Relaxed structures: Ag3Cu3SnSb

Hydrostatic pressure was applied to Ag3Cu3SnSb. The atoms and the lattice relaxed at each pressure.

Ag3Cu3SnSb (Pmm2), at 4 GPa, relaxed in PBEsol (GPAW):
{"group": "Pmm2", "cell": {"a": 4.427, "b": 5.729, "c": 4.996}, "sites": [["Ag", "1b", 0, 0.5, 0.3138], ["Ag", "2g", 0, 0.2461, 0.8409], ["Cu", "1c", 0.5, 0, 0.6854], ["Cu", "2h", 0.5, 0.2381, 0.1585], ["Sb", "1a", 0, 0, 0.339], ["Sn", "1d", 0.5, 0.5, 0.663]]}

Ag3Cu3SnSb (Pmm2), at 8 GPa, relaxed in PBEsol (GPAW):
{"group": "Pmm2", "cell": {"a": 4.397, "b": 5.674, "c": 4.936}, "sites": [["Ag", "1b", 0, 0.5, 0.3153], ["Ag", "2g", 0, 0.246, 0.8406], ["Cu", "1c", 0.5, 0, 0.6813], ["Cu", "2h", 0.5, 0.239, 0.1598], ["Sb", "1a", 0, 0, 0.3384], ["Sn", "1d", 0.5, 0.5, 0.6642]]}

Ag3Cu3SnSb (Pmm2), at 16 GPa, relaxed in PBEsol (GPAW):
{"group": "Pmm2", "cell": {"a": 4.345, "b": 5.582, "c": 4.842}, "sites": [["Ag", "1b", 0, 0.5, 0.3171], ["Ag", "2g", 0, 0.2459, 0.84], ["Cu", "1c", 0.5, 0, 0.6768], ["Cu", "2h", 0.5, 0.2398, 0.1614], ["Sb", "1a", 0, 0, 0.3377], ["Sn", "1d", 0.5, 0.5, 0.6656]]}
